Relaxed structures: HfTiSi2O8

Films of HfTiSi2O8 were cut with (001) or (010) faces. Each has the bulk's composition, and bare surfaces. Indices refer to the conventional cell of the ordered crystal (Immm). The in-plane lattice was held at the bulk's, and all atoms relaxed.

HfTiSi2O8 (Immm), relaxed in HSE06:
{"group": "Immm", "cell": {"a": 5.735, "b": 6.248, "c": 6.416}, "sites": [["Hf", "2b", 0, 0.5, 0.5], ["O", "4i", 0, 0, 0.32], ["O", "4j", 0, 0.5, 0.1785], ["O", "8n", 0.2354, 0.2152, 0], ["Si", "4f", 0.2466, 0.5, 0], ["Ti", "2a", 0, 0, 0]]}

The (001) surface of HfTiSi2O8 (Immm), 9.6 Å film, relaxed in HSE06:
36
Lattice="5.734 0 0 0 6.2474 0 0 0 21.7476" pbc="T T F"
O 2.867 0 6.451
O 0 0 6.595
Si 1.494 0 7.473
Si 4.24 0 7.473
O 1.53 1.844 7.535
O 4.204 1.844 7.535
O 1.53 4.403 7.535
O 4.204 4.403 7.535
Hf 0 3.124 7.747
Ti 2.867 3.124 7.888
O 2.867 0 8.777
O 0 0 8.93
O 0 3.124 9.717
O 2.867 3.124 9.733
Ti 0 0 10.874
Hf 2.867 0 10.874
O 1.383 1.396 10.874
O 4.351 1.396 10.874
Si 1.401 3.124 10.874
Si 4.333 3.124 10.874
O 1.383 4.851 10.874
O 4.351 4.851 10.874
O 0 3.124 12.031
O 2.867 3.124 12.015
O 0 0 12.818
O 2.867 0 12.97
Ti 2.867 3.124 13.86
Hf 0 3.124 14.001
O 1.53 1.844 14.213
O 4.204 1.844 14.213
O 1.53 4.403 14.213
O 4.204 4.403 14.213
Si 1.494 0 14.275
Si 4.24 0 14.275
O 0 0 15.152
O 2.867 0 15.297

The (001) surface of HfTiSi2O8 (Immm), 9.6 Å film, relaxed in PBEsol:
36
Lattice="5.7247 0 0 0 6.2845 0 0 0 21.7476" pbc="T T F"
O 2.862 0 6.443
O 0 0 6.561
Si 1.479 0 7.472
Si 4.246 0 7.472
O 1.523 1.852 7.525
O 4.201 1.852 7.525
O 1.523 4.432 7.525
O 4.201 4.432 7.525
Hf 0 3.142 7.748
Ti 2.862 3.142 7.875
O 2.862 0 8.786
O 0 0 8.906
O 0 3.142 9.714
O 2.862 3.142 9.731
Ti 0 0 10.874
Hf 2.862 0 10.874
O 1.377 1.399 10.874
O 4.347 1.399 10.874
Si 1.407 3.142 10.874
Si 4.318 3.142 10.874
O 1.377 4.885 10.874
O 4.347 4.885 10.874
O 0 3.142 12.034
O 2.862 3.142 12.016
O 0 0 12.842
O 2.862 0 12.961
Ti 2.862 3.142 13.872
Hf 0 3.142 14
O 1.523 1.852 14.222
O 4.201 1.852 14.222
O 1.523 4.432 14.222
O 4.201 4.432 14.222
Si 1.479 0 14.275
Si 4.246 0 14.275
O 0 0 15.187
O 2.862 0 15.305

The (001) surface of HfTiSi2O8 (Immm), 9.6 Å film, relaxed in r2SCAN:
36
Lattice="5.7364 0 0 0 6.2672 0 0 0 21.7476" pbc="T T F"
O 2.868 0 6.444
O 0 0 6.577
Si 1.489 0 7.465
Si 4.247 0 7.465
O 1.524 1.843 7.528
O 4.212 1.843 7.528
O 1.524 4.424 7.528
O 4.212 4.424 7.528
Hf 0 3.134 7.747
Ti 2.868 3.134 7.878
O 2.868 0 8.779
O 0 0 8.917
O 0 3.134 9.714
O 2.868 3.134 9.731
Ti 0 0 10.874
Hf 2.868 0 10.874
O 1.386 1.403 10.874
O 4.35 1.403 10.874
Si 1.405 3.134 10.874
Si 4.331 3.134 10.874
O 1.386 4.864 10.874
O 4.35 4.864 10.874
O 0 3.134 12.033
O 2.868 3.134 12.017
O 0 0 12.831
O 2.868 0 12.968
Ti 2.868 3.134 13.87
Hf 0 3.134 14.001
O 1.524 1.843 14.22
O 4.212 1.843 14.22
O 1.524 4.424 14.22
O 4.212 4.424 14.22
Si 1.489 0 14.282
Si 4.247 0 14.282
O 0 0 15.17
O 2.868 0 15.304

The (010) surface of HfTiSi2O8 (Immm), 9.4 Å film, relaxed in HSE06:
36
Lattice="6.417 0 0 0 5.734 0 0 0 21.9906" pbc="T T F"
O 3.209 1.535 6.581
O 3.209 4.199 6.581
O 1.086 0 7.664
O 5.331 0 7.664
O 1.099 2.867 7.739
Ti 3.209 2.867 7.714
O 5.318 2.867 7.739
Hf 3.209 0 7.793
Si 0 1.435 7.965
Si 0 4.299 7.965
O 3.209 1.462 9.261
O 3.209 4.272 9.261
O 0 1.354 9.633
O 0 4.38 9.633
Ti 0 0 10.995
O 1.98 0 10.995
O 4.437 0 10.995
Si 3.209 1.458 10.995
Hf 0 2.867 10.995
O 2.031 2.867 10.995
O 4.386 2.867 10.995
Si 3.209 4.276 10.995
O 0 1.354 12.358
O 0 4.38 12.358
O 3.209 1.462 12.73
O 3.209 4.272 12.73
Si 0 1.435 14.026
Si 0 4.299 14.026
Hf 3.209 0 14.198
O 1.086 0 14.327
O 5.331 0 14.327
O 1.099 2.867 14.252
Ti 3.209 2.867 14.277
O 5.318 2.867 14.252
O 3.209 1.535 15.409
O 3.209 4.199 15.409

The (010) surface of HfTiSi2O8 (Immm), 9.4 Å film, relaxed in PBEsol:
36
Lattice="6.4258 0 0 0 5.7247 0 0 0 21.9906" pbc="T T F"
O 3.213 1.527 6.558
O 3.213 4.197 6.558
O 1.095 0 7.645
O 5.331 0 7.645
O 1.109 2.862 7.718
Ti 3.213 2.862 7.707
O 5.317 2.862 7.718
Hf 3.213 0 7.778
Si 0 1.434 7.948
Si 0 4.291 7.948
O 3.213 1.459 9.251
O 3.213 4.266 9.251
O 0 1.355 9.626
O 0 4.37 9.626
Ti 0 0 10.995
O 1.984 0 10.995
O 4.442 0 10.995
Si 3.213 1.452 10.995
Hf 0 2.862 10.995
O 2.029 2.862 10.995
O 4.396 2.862 10.995
Si 3.213 4.273 10.995
O 0 1.355 12.365
O 0 4.37 12.365
O 3.213 1.459 12.74
O 3.213 4.266 12.74
Si 0 1.434 14.043
Si 0 4.291 14.043
Hf 3.213 0 14.212
O 1.095 0 14.345
O 5.331 0 14.345
O 1.109 2.862 14.273
Ti 3.213 2.862 14.283
O 5.317 2.862 14.273
O 3.213 1.527 15.433
O 3.213 4.197 15.433

The (010) surface of HfTiSi2O8 (Immm), 9.4 Å film, relaxed in r2SCAN:
36
Lattice="6.4248 0 0 0 5.7364 0 0 0 21.9906" pbc="T T F"
O 3.212 1.529 6.563
O 3.212 4.207 6.563
O 1.091 0 7.657
O 5.334 0 7.657
O 1.104 2.868 7.728
Ti 3.212 2.868 7.705
O 5.321 2.868 7.728
Hf 3.212 0 7.783
Si 0 1.436 7.956
Si 0 4.3 7.956
O 3.212 1.46 9.258
O 3.212 4.277 9.258
O 0 1.36 9.625
O 0 4.376 9.625
Ti 0 0 10.995
O 1.984 0 10.995
O 4.441 0 10.995
Si 3.212 1.458 10.995
Hf 0 2.868 10.995
O 2.032 2.868 10.995
O 4.393 2.868 10.995
Si 3.212 4.278 10.995
O 0 1.36 12.366
O 0 4.376 12.366
O 3.212 1.46 12.732
O 3.212 4.277 12.732
Si 0 1.436 14.034
Si 0 4.3 14.034
Hf 3.212 0 14.208
O 1.091 0 14.333
O 5.334 0 14.333
O 1.104 2.868 14.263
Ti 3.212 2.868 14.286
O 5.321 2.868 14.263
O 3.212 1.529 15.428
O 3.212 4.207 15.428
